Relaxed structures: Ta3Nb3In2

In Ta3Nb3In2, every Nb atom was replaced by Ti, V, Zr or Hf. Each began in the structure of Ta3Nb3In2, and the atoms and the lattice relaxed within its symmetry.

Ta3Nb3In2 (I4mm), relaxed in SOGGA (VASP):
{"group": "I4mm", "cell": {"a": 4.806, "c": 12.613}, "sites": [["In", "4b", 0, 0.5, 0.2499], ["Nb", "2a", 0, 0, 0.1162], ["Nb", "2a", 0, 0, 0.3835], ["Nb", "2a", 0, 0, 0.6171], ["Ta", "2a", 0, 0, 0.884], ["Ta", "4b", 0, 0.5, 0.4998]]}

Ta3Nb3In2 (I4mm), relaxed in r2SCAN+SOC (our DFT code):
{"group": "I4mm", "cell": {"a": 4.848, "c": 12.773}, "sites": [["In", "4b", 0, 0.5, 0.25], ["Nb", "2a", 0, 0, 0.1154], ["Nb", "2a", 0, 0, 0.384], ["Nb", "2a", 0, 0, 0.6166], ["Ta", "2a", 0, 0, 0.8847], ["Ta", "4b", 0, 0.5, 0.4996]]}

Ta3Ti3In2 (I4mm), relaxed in r2SCAN (our DFT code):
{"group": "I4mm", "cell": {"a": 4.778, "c": 12.898}, "sites": [["In", "4b", 0, 0.5, 0.2488], ["Ta", "2a", 0, 0, 0.8856], ["Ta", "4b", 0, 0.5, 0.4993], ["Ti", "2a", 0, 0, 0.1123], ["Ti", "2a", 0, 0, 0.3878], ["Ti", "2a", 0, 0, 0.6181]]}

Ta3Ti3In2 (I4mm), relaxed in PBEsol (our DFT code):
{"group": "I4mm", "cell": {"a": 4.744, "c": 12.752}, "sites": [["In", "4b", 0, 0.5, 0.2486], ["Ta", "2a", 0, 0, 0.8854], ["Ta", "4b", 0, 0.5, 0.4996], ["Ti", "2a", 0, 0, 0.1126], ["Ti", "2a", 0, 0, 0.3876], ["Ti", "2a", 0, 0, 0.618]]}

Ta3Ti3In2 (I4mm), relaxed in SOGGA (VASP):
{"group": "I4mm", "cell": {"a": 4.737, "c": 12.719}, "sites": [["In", "4b", 0, 0.5, 0.2486], ["Ta", "2a", 0, 0, 0.885], ["Ta", "4b", 0, 0.5, 0.4997], ["Ti", "2a", 0, 0, 0.113], ["Ti", "2a", 0, 0, 0.3872], ["Ti", "2a", 0, 0, 0.6183]]}

Ta3Ti3In2 (I4mm), relaxed in r2SCAN+SOC (our DFT code):
{"group": "I4mm", "cell": {"a": 4.774, "c": 12.902}, "sites": [["In", "4b", 0, 0.5, 0.2488], ["Ta", "2a", 0, 0, 0.8854], ["Ta", "4b", 0, 0.5, 0.4994], ["Ti", "2a", 0, 0, 0.1124], ["Ti", "2a", 0, 0, 0.3877], ["Ti", "2a", 0, 0, 0.6182]]}

Ta3Ti3In2 (I4mm), relaxed in HSE06 (our DFT code):
{"group": "I4mm", "cell": {"a": 4.767, "c": 12.932}, "sites": [["In", "4b", 0, 0.5, 0.2489], ["Ta", "2a", 0, 0, 0.8854], ["Ta", "4b", 0, 0.5, 0.4992], ["Ti", "2a", 0, 0, 0.1115], ["Ti", "2a", 0, 0, 0.3884], ["Ti", "2a", 0, 0, 0.6183]]}

Ta3V3In2 (I4mm), relaxed in PBEsol (our DFT code):
{"group": "I4mm", "cell": {"a": 4.635, "c": 12.474}, "sites": [["In", "4b", 0, 0.5, 0.2464], ["Ta", "2a", 0, 0, 0.885], ["Ta", "4b", 0, 0.5, 0.0031], ["V", "2a", 0, 0, 0.1114], ["V", "2a", 0, 0, 0.3926], ["V", "2a", 0, 0, 0.6119]]}

Ta3V3In2 (I4mm), relaxed in SOGGA (VASP):
{"group": "I4mm", "cell": {"a": 4.628, "c": 12.432}, "sites": [["In", "4b", 0, 0.5, 0.2465], ["Ta", "2a", 0, 0, 0.8846], ["Ta", "4b", 0, 0.5, 0.003], ["V", "2a", 0, 0, 0.112], ["V", "2a", 0, 0, 0.3918], ["V", "2a", 0, 0, 0.6127]]}

Ta3V3In2 (I4mm), relaxed in r2SCAN+SOC (our DFT code):
{"group": "I4mm", "cell": {"a": 4.667, "c": 12.532}, "sites": [["In", "4b", 0, 0.5, 0.2465], ["Ta", "2a", 0, 0, 0.8849], ["Ta", "4b", 0, 0.5, 0.003], ["V", "2a", 0, 0, 0.1114], ["V", "2a", 0, 0, 0.3927], ["V", "2a", 0, 0, 0.612]]}

Ta3V3In2 (I4mm), relaxed in HSE06 (our DFT code):
{"group": "I4mm", "cell": {"a": 4.666, "c": 12.496}, "sites": [["In", "4b", 0, 0.5, 0.2463], ["Ta", "2a", 0, 0, 0.8854], ["Ta", "4b", 0, 0.5, 0.0033], ["V", "2a", 0, 0, 0.1107], ["V", "2a", 0, 0, 0.3949], ["V", "2a", 0, 0, 0.6096]]}

Zr3Ta3In2 (I4mm), relaxed in PBEsol (our DFT code):
{"group": "I4mm", "cell": {"a": 4.931, "c": 13.156}, "sites": [["In", "4b", 0, 0.5, 0.2534], ["Ta", "2a", 0, 0, 0.8863], ["Ta", "4b", 0, 0.5, 0.4949], ["Zr", "2a", 0, 0, 0.1141], ["Zr", "2a", 0, 0, 0.3815], ["Zr", "2a", 0, 0, 0.6214]]}

Zr3Ta3In2 (I4mm), relaxed in SOGGA (VASP):
{"group": "I4mm", "cell": {"a": 4.922, "c": 13.118}, "sites": [["In", "4b", 0, 0.5, 0.2534], ["Ta", "2a", 0, 0, 0.8858], ["Ta", "4b", 0, 0.5, 0.495], ["Zr", "2a", 0, 0, 0.1144], ["Zr", "2a", 0, 0, 0.3813], ["Zr", "2a", 0, 0, 0.6217]]}

Zr3Ta3In2 (I4mm), relaxed in r2SCAN+SOC (our DFT code):
{"group": "I4mm", "cell": {"a": 4.964, "c": 13.368}, "sites": [["In", "4b", 0, 0.5, 0.2542], ["Ta", "2a", 0, 0, 0.8866], ["Ta", "4b", 0, 0.5, 0.4941], ["Zr", "2a", 0, 0, 0.1138], ["Zr", "2a", 0, 0, 0.3817], ["Zr", "2a", 0, 0, 0.6214]]}

Zr3Ta3In2 (I4mm), relaxed in HSE06 (our DFT code):
{"group": "I4mm", "cell": {"a": 4.948, "c": 13.475}, "sites": [["In", "4b", 0, 0.5, 0.2544], ["Ta", "2a", 0, 0, 0.8873], ["Ta", "4b", 0, 0.5, 0.4938], ["Zr", "2a", 0, 0, 0.1132], ["Zr", "2a", 0, 0, 0.3822], ["Zr", "2a", 0, 0, 0.6211]]}

Hf3Ta3In2 (I4mm), relaxed in PBEsol (our DFT code):
{"group": "I4mm", "cell": {"a": 4.903, "c": 13.136}, "sites": [["Hf", "2a", 0, 0, 0.1138], ["Hf", "2a", 0, 0, 0.3829], ["Hf", "2a", 0, 0, 0.6198], ["In", "4b", 0, 0.5, 0.2528], ["Ta", "2a", 0, 0, 0.8865], ["Ta", "4b", 0, 0.5, 0.4958]]}

Hf3Ta3In2 (I4mm), relaxed in SOGGA (VASP):
{"group": "I4mm", "cell": {"a": 4.893, "c": 13.091}, "sites": [["Hf", "2a", 0, 0, 0.114], ["Hf", "2a", 0, 0, 0.3828], ["Hf", "2a", 0, 0, 0.6202], ["In", "4b", 0, 0.5, 0.2527], ["Ta", "2a", 0, 0, 0.8859], ["Ta", "4b", 0, 0.5, 0.4958]]}

Hf3Ta3In2 (I4mm), relaxed in r2SCAN+SOC (our DFT code):
{"group": "I4mm", "cell": {"a": 4.934, "c": 13.281}, "sites": [["Hf", "2a", 0, 0, 0.1136], ["Hf", "2a", 0, 0, 0.383], ["Hf", "2a", 0, 0, 0.62], ["In", "4b", 0, 0.5, 0.253], ["Ta", "2a", 0, 0, 0.8864], ["Ta", "4b", 0, 0.5, 0.4955]]}

Hf3Ta3In2 (I4mm), relaxed in HSE06 (our DFT code):
{"group": "I4mm", "cell": {"a": 4.931, "c": 13.398}, "sites": [["Hf", "2a", 0, 0, 0.113], ["Hf", "2a", 0, 0, 0.3833], ["Hf", "2a", 0, 0, 0.62], ["In", "4b", 0, 0.5, 0.2536], ["Ta", "2a", 0, 0, 0.8867], ["Ta", "4b", 0, 0.5, 0.4949]]}

Zr3Ta3In2 (I4mm), held on the lattice of Ta3Nb3In2, relaxed in r2SCAN (our DFT code):
{"group": "I4mm", "cell": {"a": 4.85, "c": 12.774}, "sites": [["In", "4b", 0, 0.5, 0.2529], ["Ta", "2a", 0, 0, 0.8834], ["Ta", "4b", 0, 0.5, 0.4955], ["Zr", "2a", 0, 0, 0.1157], ["Zr", "2a", 0, 0, 0.3806], ["Zr", "2a", 0, 0, 0.6235]]}

Zr3Ta3In2 (I4mm), held on the lattice of Ta3Nb3In2, relaxed in PBEsol (our DFT code):
{"group": "I4mm", "cell": {"a": 4.816, "c": 12.659}, "sites": [["In", "4b", 0, 0.5, 0.2526], ["Ta", "2a", 0, 0, 0.8833], ["Ta", "4b", 0, 0.5, 0.496], ["Zr", "2a", 0, 0, 0.116], ["Zr", "2a", 0, 0, 0.3804], ["Zr", "2a", 0, 0, 0.6231]]}

Zr3Ta3In2 (I4mm), held on the lattice of Ta3Nb3In2, relaxed in SOGGA (VASP):
{"group": "I4mm", "cell": {"a": 4.806, "c": 12.613}, "sites": [["In", "4b", 0, 0.5, 0.2525], ["Ta", "2a", 0, 0, 0.8829], ["Ta", "4b", 0, 0.5, 0.4961], ["Zr", "2a", 0, 0, 0.1162], ["Zr", "2a", 0, 0, 0.3802], ["Zr", "2a", 0, 0, 0.6234]]}

Zr3Ta3In2 (I4mm), held on the lattice of Ta3Nb3In2, relaxed in r2SCAN+SOC (our DFT code):
{"group": "I4mm", "cell": {"a": 4.848, "c": 12.773}, "sites": [["In", "4b", 0, 0.5, 0.253], ["Ta", "2a", 0, 0, 0.8832], ["Ta", "4b", 0, 0.5, 0.4955], ["Zr", "2a", 0, 0, 0.1158], ["Zr", "2a", 0, 0, 0.3805], ["Zr", "2a", 0, 0, 0.6236]]}

Zr3Ta3In2 (I4mm), held on the lattice of Ta3Nb3In2, relaxed in HSE06 (our DFT code):
{"group": "I4mm", "cell": {"a": 4.835, "c": 12.804}, "sites": [["In", "4b", 0, 0.5, 0.2531], ["Ta", "2a", 0, 0, 0.8833], ["Ta", "4b", 0, 0.5, 0.4952], ["Zr", "2a", 0, 0, 0.1156], ["Zr", "2a", 0, 0, 0.3809], ["Zr", "2a", 0, 0, 0.6237]]}
